Relaxed structures: Sc3MoN4

One point defect at a time was put into Sc3MoN4: Sc vacancy (site 2 of 3); Mo vacancy. The perfect cell has 32 atoms. Its lattice was held, and the atoms relaxed.

A neutral Sc vacancy (site 2 of 3) in Sc3MoN4 (P2/c), 32-atom cell, relaxed in r2SCAN:
31
Lattice="3.6897 0 5.0632 0 6.2733 0 -7.212 0 5.0561" pbc="T T T"
Sc -0.389 0.755 1.305
N -2.247 0.791 2.497
N -2.327 3.975 2.538
N 0.55 2.218 2.628
N 0.665 5.622 2.602
Sc -1.313 2.384 3.714
Sc -1.341 5.434 3.7
Mo -4.085 0.665 3.823
Sc -4.039 3.884 3.768
Sc 1.391 3.912 3.752
Mo 1.29 0.723 3.995
N 2.245 2.156 4.929
N -5.864 0.79 5.042
N -0.42 0.814 5.045
N -0.37 3.965 5.035
N -3.109 5.474 5.046
N -3.149 2.314 5.055
N -5.73 4.045 5.095
N 2.276 5.506 5.056
Mo -4.916 5.503 6.157
Sc -2.183 0.801 6.324
Sc 0.569 2.453 6.338
Sc -2.195 3.937 6.32
Mo 0.571 5.596 6.279
Sc -4.947 2.352 6.367
N -4.009 0.75 7.551
N -1.266 2.316 7.595
N -4.021 3.924 7.575
N -1.294 5.485 7.605
Sc -3.098 2.358 8.888
Sc -3.149 5.485 8.87

A neutral Sc vacancy (site 2 of 3) in Sc3MoN4 (P2/c), 32-atom cell, relaxed in PBEsol:
31
Lattice="3.6581 0 5.027 0 6.22 0 -7.1644 0 5.0303" pbc="T T T"
Sc -0.394 0.745 1.289
N -2.239 0.782 2.482
N -2.309 3.948 2.51
N 0.547 2.202 2.606
N 0.652 5.555 2.572
Sc -1.305 2.364 3.694
Sc -4.015 3.863 3.749
Sc 1.383 3.881 3.737
Sc -1.33 5.399 3.685
Mo -4.053 0.68 3.798
Mo 1.287 0.73 3.942
N 2.232 2.151 4.909
N -5.82 0.779 5.018
N -0.419 0.802 5.012
N -3.136 2.289 5.016
N -0.369 3.934 5.009
N -3.093 5.434 5.015
N 2.258 5.451 5.027
N -5.704 3.999 5.065
Mo -4.889 5.449 6.152
Mo 0.56 5.528 6.236
Sc -2.173 0.787 6.282
Sc -4.922 2.334 6.324
Sc 0.554 2.416 6.293
Sc -2.188 3.905 6.281
N -4.002 0.742 7.513
N -4.004 3.898 7.525
N -1.263 2.294 7.55
N -1.286 5.444 7.561
Sc -3.081 2.342 8.836
Sc -3.134 5.438 8.824

A neutral Mo vacancy in Sc3MoN4 (P2/c), 32-atom cell, relaxed in r2SCAN:
31
Lattice="3.6897 0 5.0632 0 6.2733 0 -7.212 0 5.0561" pbc="T T T"
Sc -0.356 0.779 1.273
Sc -0.367 3.952 1.257
N -2.236 0.799 2.5
N 0.514 2.328 2.54
N -2.262 3.964 2.517
N 0.485 5.581 2.679
Mo -4.106 0.675 3.785
Mo 1.464 0.675 3.804
Sc -1.321 2.346 3.795
Sc -4.097 3.927 3.836
Sc 1.455 3.927 3.753
Sc -1.321 5.485 3.795
N -5.744 0.804 4.925
N -3.127 5.581 4.91
N -3.156 2.328 5.049
N -5.907 3.821 5.01
N -0.406 0.799 5.089
N 2.3 2.278 5.066
N -0.38 3.964 5.073
N 2.346 5.487 5.062
Sc -2.286 0.779 6.316
Sc -4.927 2.358 6.323
Sc 0.524 2.408 6.326
Sc -2.274 3.952 6.333
Mo 0.524 5.613 6.326
N -1.252 2.278 7.587
N -3.947 3.821 7.635
N -1.298 5.487 7.591
N -4.11 0.804 7.72
Sc -3.082 2.344 8.854
Sc -3.082 5.439 8.854

A neutral Mo vacancy in Sc3MoN4 (P2/c), 32-atom cell, relaxed in PBEsol:
31
Lattice="3.6581 0 5.027 0 6.22 0 -7.1644 0 5.0303" pbc="T T T"
Sc -0.361 0.768 1.263
Sc -0.37 3.918 1.252
N -2.226 0.788 2.49
N 0.513 2.302 2.531
N -2.251 3.931 2.499
N 0.48 5.528 2.649
Sc 1.438 3.899 3.733
Mo -4.078 0.689 3.777
Mo 1.448 0.689 3.766
Sc -1.315 2.327 3.772
Sc -4.068 3.899 3.81
Sc -1.315 5.445 3.772
N -5.709 0.795 4.91
N -3.11 5.528 4.894
N -3.143 2.302 5.012
N 2.28 2.26 5.027
N -5.864 3.794 4.986
N -0.379 3.931 5.044
N 2.317 5.443 5.026
N -0.404 0.788 5.053
Sc -2.268 0.768 6.28
Sc -4.897 2.34 6.287
Sc 0.514 2.374 6.285
Sc -2.26 3.918 6.291
Mo 0.514 5.539 6.285
N -1.251 2.26 7.543
N -1.288 5.443 7.544
N -3.93 3.794 7.588
N -4.085 0.795 7.663
Sc -3.068 2.326 8.8
Sc -3.068 5.393 8.8
